Relaxed structures: BiScO3

In BiScO3, every Sc atom was replaced by Al, Y or La. Each began in the structure of BiScO3, and the atoms and the lattice relaxed within its symmetry.

BiScO3 (Pmm2), unstable to distortion according to a learned potential, relaxed in PBE+D3(BJ) (VASP):
{"group": "Pmm2", "cell": {"a": 3.305, "b": 4.051, "c": 5.527}, "sites": [["Bi", "1b", 0, 0.5, 0.2058], ["O", "1a", 0, 0, 0.0386], ["O", "1a", 0, 0, 0.5541], ["O", "1d", 0.5, 0.5, 0.9252], ["Sc", "1c", 0.5, 0, 0.7762]]}

BiAlO3 (Pmm2), unstable to distortion according to a learned potential, relaxed in PBE+D3(BJ) (VASP):
{"group": "Pmm2", "cell": {"a": 3.001, "b": 3.932, "c": 5.197}, "sites": [["Al", "1c", 0.5, 0, 0.7867], ["Bi", "1b", 0, 0.5, 0.2293], ["O", "1a", 0, 0, 0.0368], ["O", "1a", 0, 0, 0.5641], ["O", "1d", 0.5, 0.5, 0.883]]}

BiYO3 (Pmm2), held on the lattice of BiScO3, relaxed in PBE+D3(BJ) (VASP):
{"group": "Pmm2", "cell": {"a": 3.305, "b": 4.051, "c": 5.527}, "sites": [["Bi", "1b", 0, 0.5, 0.2188], ["O", "1a", 0, 0, 0.0456], ["O", "1a", 0, 0, 0.5217], ["O", "1d", 0.5, 0.5, 0.9418], ["Y", "1c", 0.5, 0, 0.7721]]}
